Relaxed structures: HfNbV2C4

The amount of B in HfNbV2C4 was varied, by putting it in place of one C atom (site 8 of 8) in cells of 48 and 16 atoms. In each cell the atoms and the lattice relaxed.

HfNbV2C4 (R3m), relaxed in PBEsol:
{"group": "R3m", "cell": {"a": 3.078, "c": 59.498}, "sites": [["C", "3a", 0, 0, 0.0619], ["C", "3a", 0, 0, 0.1903], ["C", "3a", 0, 0, 0.3105], ["C", "3a", 0, 0, 0.4414], ["C", "3a", 0, 0, 0.5618], ["C", "3a", 0, 0, 0.6823], ["C", "3a", 0, 0, 0.8186], ["C", "3a", 0, 0, 0.9336], ["Hf", "3a", 0, 0, 0.372], ["Hf", "3a", 0, 0, 0.7513], ["Nb", "3a", 0, 0, 0.1301], ["Nb", "3a", 0, 0, 0.6224], ["V", "3a", 0, 0, 0.2474], ["V", "3a", 0, 0, 0.5038], ["V", "3a", 0, 0, 0.8763], ["V", "3a", 0, 0, 0.9964]]}

HfNbV2C4 (R3m), relaxed in r2SCAN+D3(BJ):
{"group": "R3m", "cell": {"a": 3.088, "c": 59.723}, "sites": [["C", "3a", 0, 0, 0.0619], ["C", "3a", 0, 0, 0.1902], ["C", "3a", 0, 0, 0.3105], ["C", "3a", 0, 0, 0.4413], ["C", "3a", 0, 0, 0.5618], ["C", "3a", 0, 0, 0.6825], ["C", "3a", 0, 0, 0.8185], ["C", "3a", 0, 0, 0.9337], ["Hf", "3a", 0, 0, 0.372], ["Hf", "3a", 0, 0, 0.7513], ["Nb", "3a", 0, 0, 0.1299], ["Nb", "3a", 0, 0, 0.6226], ["V", "3a", 0, 0, 0.2474], ["V", "3a", 0, 0, 0.5036], ["V", "3a", 0, 0, 0.8763], ["V", "3a", 0, 0, 0.9965]]}

HfNbV2C4 (R3m), relaxed in HSE06:
{"group": "R3m", "cell": {"a": 3.077, "c": 59.709}, "sites": [["C", "3a", 0, 0, 0.0663], ["C", "3a", 0, 0, 0.1812], ["C", "3a", 0, 0, 0.3179], ["C", "3a", 0, 0, 0.4381], ["C", "3a", 0, 0, 0.5585], ["C", "3a", 0, 0, 0.6895], ["C", "3a", 0, 0, 0.8097], ["C", "3a", 0, 0, 0.9382], ["Hf", "3a", 0, 0, 0.2487], ["Hf", "3a", 0, 0, 0.6282], ["Nb", "3a", 0, 0, 0.3773], ["Nb", "3a", 0, 0, 0.8699], ["V", "3a", 0, 0, 0.0038], ["V", "3a", 0, 0, 0.1234], ["V", "3a", 0, 0, 0.4967], ["V", "3a", 0, 0, 0.7526]]}

B substituting for C (site 8 of 8) in HfNbV2C4 (R3m), 4.17% B, relaxed in r2SCAN:
48
Lattice="-4.6519 -2.6858 0.0004 0.0003 -5.372 0.0002 1.5492 0.8944 20.0147" pbc="T T T"
C -1.551 -4.478 0.967
C -3.101 -1.79 0.967
C -0.001 -1.79 0.967
Hf -3.101 -3.581 2.343
Hf 0 -3.581 2.342
Hf -1.551 -0.895 2.317
C -3.101 -5.372 3.726
C -1.551 -2.685 3.726
C -0.001 -0.001 3.726
Hf -1.551 -4.477 5.081
Hf -3.101 -1.79 5.081
Hf -0.001 -1.791 5.081
C -3.102 -3.581 6.483
C 0 -3.582 6.483
C -1.55 -0.895 6.482
Nb -3.101 -5.372 7.801
Nb -1.551 -2.686 7.801
Nb 0 0 7.795
C -1.55 -4.477 9.108
C -3.102 -1.791 9.109
C 0 -1.79 9.108
V -3.106 -3.578 10.216
V 0 -3.587 10.216
V -1.545 -0.892 10.217
C -3.102 -5.372 11.413
C -1.551 -2.686 11.412
C -0.001 0 11.41
V -1.556 -4.475 12.577
V -3.099 -1.789 12.576
V -0.002 -1.796 12.577
C -3.103 -3.582 13.712
C -0.001 -3.583 13.712
C -1.551 -0.895 13.712
V -1.552 -2.686 14.85
V 0 0 14.838
V -3.102 -5.373 14.85
C -1.547 -4.48 16.03
C -3.108 -1.794 16.029
C -0.002 -1.786 16.03
Nb -3.086 -3.592 17.355
Nb -0.002 -3.563 17.355
Nb -1.57 -0.906 17.355
C -3.103 -5.373 18.651
C -1.552 -2.687 18.65
B -0.002 -0.001 18.679
V -1.607 -4.445 19.825
V -0.001 -1.856 19.825
V -3.048 -1.76 19.825

B substituting for C (site 8 of 8) in HfNbV2C4 (R3m), 4.17% B, relaxed in PBEsol:
48
Lattice="-4.6204 -2.6676 0.0001 0.0001 -5.3354 0.0001 1.5397 0.8889 19.8721" pbc="T T T"
C -1.54 -4.451 0.946
C -3.077 -1.776 0.946
C -0.004 -1.776 0.946
Hf -3.08 -3.557 2.323
Hf 0 -3.557 2.323
Hf -1.54 -0.889 2.3
C -3.079 -5.336 3.698
C -1.54 -2.667 3.698
C -0.001 -0.001 3.698
Hf -1.54 -4.447 5.051
Hf -3.08 -1.778 5.051
Hf 0 -1.778 5.051
C -3.081 -3.557 6.446
C 0 -3.557 6.446
C -1.54 -0.889 6.446
Nb -3.081 -5.336 7.754
Nb -1.54 -2.668 7.754
Nb 0 0 7.75
C -1.54 -4.446 9.056
C -3.08 -1.779 9.056
C 0 -1.778 9.056
V -3.084 -3.555 10.157
V 0 -3.561 10.157
V -1.536 -0.887 10.157
C -3.08 -5.335 11.335
C -1.54 -2.668 11.335
C 0 0 11.334
V -1.543 -4.445 12.485
V -3.078 -1.777 12.484
V -0.001 -1.782 12.485
C -3.081 -3.557 13.611
C 0 -3.558 13.611
C -1.54 -0.889 13.611
V -3.08 -5.336 14.74
V -1.541 -2.667 14.74
V 0 0 14.733
C -1.534 -4.45 15.903
C -3.088 -1.783 15.903
C 0 -1.771 15.903
Nb -3.059 -3.57 17.218
Nb -0.001 -3.532 17.218
Nb -1.563 -0.902 17.218
C -3.081 -5.336 18.514
C -1.541 -2.668 18.514
B 0 0 18.545
V -1.6 -4.412 19.679
V 0 -1.847 19.679
V -3.021 -1.744 19.678

B substituting for C (site 8 of 8) in HfNbV2C4 (R3m), 4.17% B, relaxed in r2SCAN+D3(BJ):
48
Lattice="-4.6351 -2.6761 0.0004 0.0002 -5.3526 0.0002 1.5438 0.8913 19.938" pbc="T T T"
C -1.545 -4.462 0.959
C -3.089 -1.783 0.959
C -0.002 -1.784 0.959
Hf -3.09 -3.568 2.331
Hf 0 -3.569 2.331
Hf -1.545 -0.892 2.307
C -3.089 -5.353 3.711
C -1.545 -2.675 3.711
C -0.001 -0.001 3.71
Hf -1.545 -4.461 5.063
Hf -3.09 -1.784 5.063
Hf -0.001 -1.784 5.062
C -3.091 -3.568 6.46
C 0 -3.569 6.46
C -1.545 -0.892 6.459
Nb -3.091 -5.353 7.774
Nb -1.546 -2.677 7.773
Nb -0.001 0 7.769
C -1.544 -4.461 9.078
C -3.09 -1.784 9.078
C 0 -1.784 9.078
V -3.092 -3.566 10.182
V 0.001 -3.571 10.181
V -1.541 -0.89 10.182
C -3.09 -5.353 11.371
C -1.545 -2.676 11.371
C 0 0 11.369
V -1.552 -4.458 12.53
V -3.085 -1.781 12.528
V -0.001 -1.791 12.53
C -3.092 -3.569 13.659
C -0.001 -3.57 13.659
C -1.545 -0.892 13.659
V -3.09 -5.354 14.791
V -1.546 -2.676 14.791
V 0 0 14.778
C -1.541 -4.464 15.965
C -3.097 -1.788 15.965
C -0.001 -1.779 15.965
Nb -3.075 -3.579 17.287
Nb -0.002 -3.55 17.286
Nb -1.564 -0.903 17.287
C -3.091 -5.353 18.579
C -1.546 -2.677 18.579
B -0.001 -0.001 18.605
V -1.597 -4.431 19.746
V -3.04 -1.755 19.746
V -0.001 -1.844 19.746

B substituting for C (site 8 of 8) in HfNbV2C4 (R3m), 4.17% B, relaxed in HSE06:
48
Lattice="-4.6241 -2.6697 0.0004 0.0003 -5.34 0.0002 1.5399 0.8891 19.9014" pbc="T T T"
C -1.542 -4.449 0.932
C -3.084 -1.781 0.932
C 0.001 -1.781 0.932
Hf -3.083 -3.56 2.321
Hf 0 -3.56 2.321
Hf -1.542 -0.89 2.286
C -3.082 -5.341 3.703
C -1.542 -2.669 3.702
C -0.002 -0.001 3.702
Hf -1.542 -4.451 5.061
Hf -3.083 -1.78 5.061
Hf -0.001 -1.78 5.061
C -3.084 -3.56 6.468
C 0 -3.561 6.467
C -1.541 -0.89 6.466
Nb -3.083 -5.34 7.775
Nb -1.542 -2.67 7.775
Nb -0.001 -0.001 7.768
C -1.54 -4.451 9.082
C -3.084 -1.78 9.081
C 0 -1.779 9.081
V -3.085 -3.558 10.165
V 0.001 -3.563 10.165
V -1.536 -0.887 10.166
C -3.083 -5.34 11.357
C -1.542 -2.67 11.357
C 0 0 11.353
V -1.551 -4.446 12.519
V -3.076 -1.776 12.515
V -0.001 -1.791 12.519
C -3.084 -3.561 13.633
C -0.001 -3.561 13.633
C -1.542 -0.89 13.633
V 0.001 0 14.744
V -3.083 -5.342 14.757
V -1.544 -2.669 14.756
C -1.535 -4.455 15.927
C -3.092 -1.785 15.927
C -0.001 -1.772 15.927
Nb -3.063 -3.574 17.249
Nb -0.002 -3.536 17.249
Nb -1.566 -0.904 17.25
C -3.084 -5.34 18.537
C -1.543 -2.671 18.537
B -0.002 -0.001 18.563
V -1.61 -4.411 19.695
V -0.001 -1.859 19.694
V -3.017 -1.742 19.694

B substituting for C (site 8 of 8) in HfNbV2C4 (R3m), 12.5% B, relaxed in r2SCAN:
16
Lattice="1.5538 2.6913 0 -1.5538 2.6913 0 0 -1.7942 20.0765" pbc="T T T"
C 0 3.588 1
Hf 0 1.794 2.374
C 0 0 3.762
Hf 0 3.588 5.115
C 0 1.794 6.517
Nb 0 0 7.831
C 0 3.588 9.136
V 0 1.794 10.251
C 0 0 11.433
V 0 3.588 12.584
C 0 1.794 13.728
V 0 0 14.859
C 0 3.588 16.043
Nb 0 1.794 17.354
B 0 0 18.727
V 0 3.588 19.934

B substituting for C (site 8 of 8) in HfNbV2C4 (R3m), 12.5% B, relaxed in PBEsol:
16
Lattice="1.5434 2.6733 0 -1.5434 2.6733 0 0 -1.7822 19.9265" pbc="T T T"
C 0 3.564 0.979
Hf 0 1.782 2.356
C 0 0 3.734
Hf 0 3.564 5.083
C 0 1.782 6.48
Nb 0 0 7.784
C 0 3.564 9.082
V 0 1.782 10.19
C 0 0 11.352
V 0 3.564 12.487
C 0 1.782 13.621
V 0 0 14.741
C 0 3.564 15.911
Nb 0 1.782 17.207
B 0 0 18.582
V 0 3.564 19.784

B substituting for C (site 8 of 8) in HfNbV2C4 (R3m), 12.5% B, relaxed in r2SCAN+D3(BJ):
16
Lattice="1.5481 2.6813 0 -1.5481 2.6813 0 0 -1.7875 19.9984" pbc="T T T"
C 0 3.575 0.992
Hf 0 1.788 2.363
C 0 0 3.746
Hf 0 3.575 5.096
C 0 1.788 6.494
Nb 0 0 7.804
C 0 3.575 9.106
V 0 1.788 10.217
C 0 0 11.391
V 0 3.575 12.536
C 0 1.788 13.675
V 0 0 14.8
C 0 3.575 15.977
Nb 0 1.788 17.284
B 0 0 18.653
V 0 3.575 19.853

B substituting for C (site 8 of 8) in HfNbV2C4 (R3m), 12.5% B, relaxed in HSE06:
16
Lattice="1.5434 2.6733 0 -1.5434 2.6733 0 0 -1.7822 19.997" pbc="T T T"
C 0 3.564 0.967
Hf 0 1.782 2.353
C 0 0 3.744
Hf 0 3.564 5.098
C 0 1.782 6.508
Nb 0 0 7.811
C 0 3.564 9.12
V 0 1.782 10.204
C 0 0 11.396
V 0 3.564 12.555
C 0 1.782 13.675
V 0 0 14.8
C 0 3.564 15.973
Nb 0 1.782 17.279
B 0 0 18.648
V 0 3.564 19.842
